Monoclinic TaNbGe4 from first principles

The starting structure is a calculated one from the Alexandria database (agm005862381).

How was it computed?
r2SCAN: meta-GGA DFT (our DFT code), gave the structure
PBEsol: plane-wave DFT (our DFT code), relaxed for itself
PET-OMat-S: machine-learned potential, relaxed for itself

Computing times, on virtual CPUs of a shared AMD EPYC server
Method | k-points | One run
r2SCAN (our DFT code) | 13×13×6 | 2.1 min on 1 CPU
r2SCAN (GPAW) | 13×13×6 | not given
PBEsol (our DFT code) | 13×13×6 | 80 s on 1 CPU
r2SCAN+SOC (our DFT code) | 13×13×6 | 90 s on 4 CPUs
TM (VASP) | 13×13×6 | not given
HSE06 (our DFT code) | 12×12×6 | 47 s on 12 CPUs
HSE12+SOC (our DFT code) | 12×12×6 | 4.7 min on 16 CPUs
PET-OMat-S | n/a | under 1 s on 1 CPU
One run is the wall time to compute the 6-atom cell from scratch, at fixed geometry with those k-points, plus any analysis of its bands, orbitals and charges, which differs between methods.

The density of states is a broadened average over interpolated bands, and can be 20% or more from the value at the Fermi level itself.

Where are the atoms?
The crystal is monoclinic (C2/m). Its primitive cell in fractional coordinates:
a, b, c = 4.869, 4.869, 6.771 Å; α, β, γ = 110.35°, 110.35°, 40.6°
Ge 0.3362 0.3362 0.1684
Ge 0.6638 0.6638 0.8316
Ge 0.3364 0.3364 0.6679
Ge 0.6636 0.6636 0.3321
Nb 0 0 0.5
Ta 0 0 0

What does the calculation predict?
Property | r2SCAN | PBEsol | PET-OMat-S
Formation energy (eV/atom) | −0.195 | −0.326 | −0.221
Volume per atom (Å³) | 16.17 | 15.92 | 16.58
Bulk modulus (GPa) | n/a | 159 | 132
Density of states at E_F (states/eV per atom) | 0.27 | 0.28 | n/a
Shear modulus (GPa) | n/a | 126 | 85
Debye temperature from elasticity (K) | n/a | 468 | 390
Highest phonon at Γ (cm⁻¹) | n/a | 232 | 212

It has no band gap in r2SCAN, and the states at the Fermi level are mainly Nb d and Ta d. It has none in HSE06 or HSE12+SOC either.

What is known of its stability?
At 0 K, PBEsol finds no imaginary vibration at the zone centre.